Crystal record: Cu2ZnGeS4 (Ama2)

Cu2ZnGeS4 was built from Cu2ZnSnS4 (I-42m) by rearranging the Cu and Sn atoms into a pattern of space group Ama2, then replacing Sn by Ge.

r2SCAN: meta-GGA DFT (VASP), gave the structure
PBEsol: plane-wave DFT (VASP), relaxed for itself
PET-MAD-S 1.6: machine-learned potential, relaxed for itself

Computing times, on virtual CPUs of a shared Intel Xeon server
Method | k-points | One run
r2SCAN (VASP) | 5×5×5 | not given
r2SCAN (GPAW) | 5×5×5 | 21 min on 8 CPUs
PBEsol (VASP) | 5×5×5 | not given
v2-sregTM (VASP) | 5×5×5 | not given
PET-MAD-S 1.6 | n/a | under 1 s on 1 CPU
One run is the wall time to compute the 16-atom cell from scratch, at fixed geometry with those k-points, plus any analysis of its bands, orbitals and charges, which differs between methods.

The formation energy's elemental references include the S8 molecule. The density of states is a broadened average over interpolated bands, and can be 20% or more from the value at the Fermi level itself.

The crystal is orthorhombic (Ama2). Its primitive cell in extended XYZ format, in Å:
16
Lattice="0 5.1992 -3.7368 0 5.1992 3.7368 7.7651 0 0" pbc="T T T"
S 0 6.605 -1.814
S 3.883 6.49 1.894
S 1.917 3.897 0.007
S 5.8 9.096 -0.007
S 0 6.49 1.842
S 3.883 6.605 -1.923
S 1.965 9.096 -0.007
S 5.848 3.897 0.007
Cu 1.941 7.723 -1.868
Cu 5.824 7.723 -1.868
Cu 0 5.158 -0.104
Cu 3.883 5.158 -3.633
Ge 5.824 2.632 -1.868
Ge 1.941 2.632 -1.868
Zn 0 5.191 -3.529
Zn 3.883 5.191 -0.208

Property | Method and value
Formation energy (eV/atom) | r2SCAN gives −0.470, PBEsol gives −0.397, PET-MAD-S 1.6 gives −0.486
Volume per atom (Å³) | r2SCAN gives 18.86, PBEsol gives 18.49, PET-MAD-S 1.6 gives 18.89
Bulk modulus (GPa) | PET-MAD-S 1.6 gives 72
Density of states within 0.4 eV of E_F (states/eV per atom) | r2SCAN gives 0.31, PBEsol gives 0.32

It has no band gap in r2SCAN, and the states at the Fermi level are mainly Cu d and S p.

A sample of this composition has been made, with a cell that fits I-4 (Bodnar et al., 2022).

At 0 K, PET-MAD-S 1.6 finds no imaginary vibration in a supercell of 64 atoms.